Relaxed structures: CaBGeP

The outermost plane of Ge on both faces of a (100) film of CaBGeP was replaced by Si, Zr or Pb. The film has 16 atoms in its cell. They relaxed, at the in-plane lattice that an earlier step gave it.

A (100) film of CaBGeP, about 8 Å thick (on the ordered crystal's own axes), relaxed in PBEsol (Quantum ESPRESSO):
16
Lattice="3.9859 0 0 0 8.9661 0 0 0 18.9759" pbc="T T F"
P 0 1.337 6.322
Ge 1.993 4.318 6.621
Ca 0 7.34 6.713
B 0 3.067 6.873
Ca 1.993 1.424 8.381
Ge 0 4.468 8.527
B 1.993 5.61 8.494
P 1.993 7.539 8.526
Ge 1.993 4.498 10.449
P 0 1.428 10.45
B 0 3.356 10.482
Ca 0 7.542 10.595
B 1.993 5.899 12.103
Ca 1.993 1.626 12.263
Ge 0 4.648 12.355
P 1.993 7.629 12.654

A (100) film of CaBGeP, about 8 Å thick (on the ordered crystal's own axes), with Si for the outermost Ge, relaxed in PBEsol (Quantum ESPRESSO):
16
Lattice="3.9859 0 0 0 8.9661 0 0 0 19.368" pbc="T T F"
P 0 1.364 6.494
Si 1.993 4.271 6.927
Ca 0 7.365 6.896
B 0 3.123 7.018
Ca 1.993 1.402 8.561
B 1.993 5.587 8.616
Ge 0 4.442 8.742
P 1.993 7.52 8.716
Ge 1.993 4.524 10.626
P 0 1.446 10.652
B 0 3.379 10.752
Ca 0 7.564 10.807
B 1.993 5.843 12.35
Si 0 4.695 12.441
Ca 1.993 1.602 12.473
P 1.993 7.602 12.874

A (100) film of CaBGeP, about 8 Å thick (on the ordered crystal's own axes), with Zr for the outermost Ge, relaxed in PBEsol (Quantum ESPRESSO):
16
Lattice="3.9859 0 0 0 8.9661 0 0 0 19.368" pbc="T T F"
P 0 2.005 6.208
Zr 1.993 3.961 6.61
Ca 0 7.879 6.597
B 0 3.218 7.614
B 1.993 6.071 7.652
Ge 0 5.076 8.311
P 1.993 7.809 8.482
Ca 1.993 1.595 8.9
Ca 0 7.371 10.468
P 0 1.157 10.886
Ge 1.993 3.89 11.057
B 0 2.895 11.716
B 1.993 5.748 11.754
Ca 1.993 1.087 12.771
Zr 0 5.005 12.758
P 1.993 6.961 13.16

A (100) film of CaBGeP, about 8 Å thick (on the ordered crystal's own axes), with Pb for the outermost Ge, relaxed in PBEsol (Quantum ESPRESSO):
16
Lattice="3.9859 0 0 0 8.9661 0 0 0 19.368" pbc="T T F"
Pb 1.993 4.341 6.313
P 0 1.184 6.462
B 0 2.901 7.038
Ca 0 7.296 6.987
Ca 1.993 1.359 8.509
Ge 0 4.384 8.626
B 1.993 5.605 8.75
P 1.993 7.518 8.801
P 0 1.448 10.567
B 0 3.361 10.618
Ge 1.993 4.582 10.742
Ca 0 7.607 10.859
B 1.993 6.065 12.33
Ca 1.993 1.67 12.381
P 1.993 7.782 12.906
Pb 0 4.626 13.055
